Relaxed structures: CsGeBiBr6

In CsGeBiBr6, every Br atom was replaced by Cl or I. Each began in the structure of CsGeBiBr6, and the atoms and the lattice relaxed within its symmetry.

CsGeBiBr6 (P312), relaxed in PBEsol (our DFT code):
{"group": "P312", "cell": {"a": 7.252, "c": 8.04}, "sites": [["Bi", "1f", "2/3", "1/3", 0.5], ["Br", "6l", 0.3261, 0.0355, 0.7065], ["Cs", "1c", "1/3", "2/3", 0], ["Ge", "1b", 0, 0, 0.5]]}

CsGeBiBr6 (P312), relaxed in r2SCAN (our DFT code):
{"group": "P312", "cell": {"a": 7.312, "c": 8.202}, "sites": [["Bi", "1f", "2/3", "1/3", 0.5], ["Br", "6l", 0.3275, 0.0335, 0.7026], ["Cs", "1c", "1/3", "2/3", 0], ["Ge", "1b", 0, 0, 0.5]]}

CsGeBiBr6 (P312), relaxed in mBEEF (VASP):
{"group": "P312", "cell": {"a": 7.418, "c": 7.878}, "sites": [["Bi", "1f", "2/3", "1/3", 0.5], ["Br", "6l", 0.3288, 0.0471, 0.7125], ["Cs", "1c", "1/3", "2/3", 0], ["Ge", "1b", 0, 0, 0.5]]}

CsGeBiBr6 (P312), relaxed in HISS (our DFT code):
{"group": "P312", "cell": {"a": 7.327, "c": 8.148}, "sites": [["Bi", "1f", "2/3", "1/3", 0.5], ["Br", "6l", 0.329, 0.0361, 0.7017], ["Cs", "1c", "1/3", "2/3", 0], ["Ge", "1b", 0, 0, 0.5]]}

CsGeBiBr6 (P312), relaxed in vdW-DF-C09 (SIESTA) (doubtful: it relaxed to a cell whose proportions differ from the given one's by over 8%):
{"group": "P312", "cell": {"a": 7.417, "c": 7.324}, "sites": [["Bi", "1f", "2/3", "1/3", 0.5], ["Br", "6l", 0.3266, 0.0589, 0.7371], ["Cs", "1c", "1/3", "2/3", 0], ["Ge", "1b", 0, 0, 0.5]]}

CsGeBiCl6 (P312), relaxed in r2SCAN (our DFT code):
{"group": "P312", "cell": {"a": 7.005, "c": 7.785}, "sites": [["Bi", "1f", "2/3", "1/3", 0.5], ["Cl", "6l", 0.3287, 0.0378, 0.7011], ["Cs", "1c", "1/3", "2/3", 0], ["Ge", "1b", 0, 0, 0.5]]}

CsGeBiCl6 (P312), relaxed in mBEEF (VASP):
{"group": "P312", "cell": {"a": 7.092, "c": 7.499}, "sites": [["Bi", "1f", "2/3", "1/3", 0.5], ["Cl", "6l", 0.3298, 0.0493, 0.7097], ["Cs", "1c", "1/3", "2/3", 0], ["Ge", "1b", 0, 0, 0.5]]}

CsGeBiCl6 (P312), relaxed in HSE06 (our DFT code):
{"group": "P312", "cell": {"a": 7.063, "c": 7.765}, "sites": [["Bi", "1f", "2/3", "1/3", 0.5], ["Cl", "6l", 0.33, 0.0419, 0.7004], ["Cs", "1c", "1/3", "2/3", 0], ["Ge", "1b", 0, 0, 0.5]]}

CsGeBiCl6 (P312), relaxed in HISS (our DFT code):
{"group": "P312", "cell": {"a": 7.034, "c": 7.71}, "sites": [["Bi", "1f", "2/3", "1/3", 0.5], ["Cl", "6l", 0.3304, 0.0403, 0.7003], ["Cs", "1c", "1/3", "2/3", 0], ["Ge", "1b", 0, 0, 0.5]]}

CsGeBiI6 (P312), relaxed in r2SCAN (our DFT code):
{"group": "P312", "cell": {"a": 7.802, "c": 8.798}, "sites": [["Bi", "1f", "2/3", "1/3", 0.5], ["Cs", "1c", "1/3", "2/3", 0], ["Ge", "1b", 0, 0, 0.5], ["I", "6l", 0.3256, 0.0275, 0.7021]]}

CsGeBiI6 (P312), relaxed in mBEEF (VASP):
{"group": "P312", "cell": {"a": 7.917, "c": 8.527}, "sites": [["Bi", "1f", "2/3", "1/3", 0.5], ["Cs", "1c", "1/3", "2/3", 0], ["Ge", "1b", 0, 0, 0.5], ["I", "6l", 0.3268, 0.0404, 0.7095]]}

CsGeBiI6 (P312), relaxed in HISS (our DFT code):
{"group": "P312", "cell": {"a": 7.788, "c": 8.77}, "sites": [["Bi", "1f", "2/3", "1/3", 0.5], ["Cs", "1c", "1/3", "2/3", 0], ["Ge", "1b", 0, 0, 0.5], ["I", "6l", 0.327, 0.0301, 0.7011]]}

CsGeBiI6 (P312), relaxed in vdW-DF-C09 (SIESTA) (doubtful: it relaxed to a cell whose proportions differ from the given one's by over 8%):
{"group": "P312", "cell": {"a": 7.923, "c": 7.744}, "sites": [["Bi", "1f", "2/3", "1/3", 0.5], ["Cs", "1c", "1/3", "2/3", 0], ["Ge", "1b", 0, 0, 0.5], ["I", "6l", 0.3251, 0.0548, 0.7396]]}

CsGeBiCl6 (P312), held on the lattice of CsGeBiBr6, relaxed in PBEsol (our DFT code):
{"group": "P312", "cell": {"a": 7.252, "c": 8.04}, "sites": [["Bi", "1f", "2/3", "1/3", 0.5], ["Cl", "6l", 0.33, 0.0473, 0.6894], ["Cs", "1c", "1/3", "2/3", 0], ["Ge", "1b", 0, 0, 0.5]]}

CsGeBiCl6 (P312), held on the lattice of CsGeBiBr6, relaxed in r2SCAN (our DFT code):
{"group": "P312", "cell": {"a": 7.313, "c": 8.197}, "sites": [["Bi", "1f", "2/3", "1/3", 0.5], ["Cl", "6l", 0.3314, 0.0465, 0.6864], ["Cs", "1c", "1/3", "2/3", 0], ["Ge", "1b", 0, 0, 0.5]]}

CsGeBiCl6 (P312), held on the lattice of CsGeBiBr6, relaxed in mBEEF (VASP):
{"group": "P312", "cell": {"a": 7.419, "c": 7.878}, "sites": [["Bi", "1f", "2/3", "1/3", 0.5], ["Cl", "6l", 0.3329, 0.0524, 0.6929], ["Cs", "1c", "1/3", "2/3", 0], ["Ge", "1b", 0, 0, 0.5]]}

CsGeBiCl6 (P312), held on the lattice of CsGeBiBr6, relaxed in HSE06 (our DFT code):
{"group": "P312", "cell": {"a": 7.369, "c": 8.181}, "sites": [["Bi", "1f", "2/3", "1/3", 0.5], ["Cl", "6l", 0.3326, 0.0513, 0.6859], ["Cs", "1c", "1/3", "2/3", 0], ["Ge", "1b", 0, 0, 0.5]]}

CsGeBiCl6 (P312), held on the lattice of CsGeBiBr6, relaxed in HISS (our DFT code):
{"group": "P312", "cell": {"a": 7.326, "c": 8.144}, "sites": [["Bi", "1f", "2/3", "1/3", 0.5], ["Cl", "6l", 0.333, 0.0495, 0.6856], ["Cs", "1c", "1/3", "2/3", 0], ["Ge", "1b", 0, 0, 0.5]]}
